Relaxed structures: Cr3FeO6

Biaxial strain was applied to Cr3FeO6 in the (0001) plane. Positive strain is tensile. The atoms and the rest of the lattice relaxed, so that the only stress is the imposed one.

Cr3FeO6 (R3), -1% biaxial strain in the (0001) plane, spin-polarized, relaxed in PBE (VASP):
{"group": "R3", "cell": {"a": 4.915, "c": 14.011}, "sites": [["Cr", "3a", 0, 0, 0.1567], ["Cr", "3a", 0, 0, 0.6523], ["Cr", "3a", 0, 0, 0.8443], ["Fe", "3a", 0, 0, 0.3541], ["O", "9b", 0.005, 0.6859, 0.2478], ["O", "9b", 0.0142, 0.3169, 0.7497]]}

Cr3FeO6 (R3), -2% biaxial strain in the (0001) plane, spin-polarized, relaxed in PBE (VASP):
{"group": "R3", "cell": {"a": 4.865, "c": 14.155}, "sites": [["Cr", "3a", 0, 0, 0.1572], ["Cr", "3a", 0, 0, 0.6531], ["Cr", "3a", 0, 0, 0.8437], ["Fe", "3a", 0, 0, 0.3527], ["O", "9b", 0.0048, 0.6843, 0.2479], ["O", "9b", 0.0142, 0.3181, 0.7499]]}

Cr3FeO6 (R3), -3% biaxial strain in the (0001) plane, spin-polarized, relaxed in PBE (VASP):
{"group": "R3", "cell": {"a": 4.815, "c": 14.301}, "sites": [["Cr", "3a", 0, 0, 0.1577], ["Cr", "3a", 0, 0, 0.6539], ["Cr", "3a", 0, 0, 0.8431], ["Fe", "3a", 0, 0, 0.3513], ["O", "9b", 0.0046, 0.6827, 0.248], ["O", "9b", 0.0141, 0.3616, 0.4167]]}

Cr3FeO6 (R3), -3% biaxial strain in the (0001) plane, other dimensions held, spin-polarized, relaxed in PBE (VASP):
{"group": "R3", "cell": {"a": 4.815, "c": 13.862}, "sites": [["Cr", "3a", 0, 0, 0.1576], ["Cr", "3a", 0, 0, 0.654], ["Cr", "3a", 0, 0, 0.8436], ["Fe", "3a", 0, 0, 0.3516], ["O", "9b", 0.0048, 0.6818, 0.248], ["O", "9b", 0.0128, 0.3608, 0.4164]]}
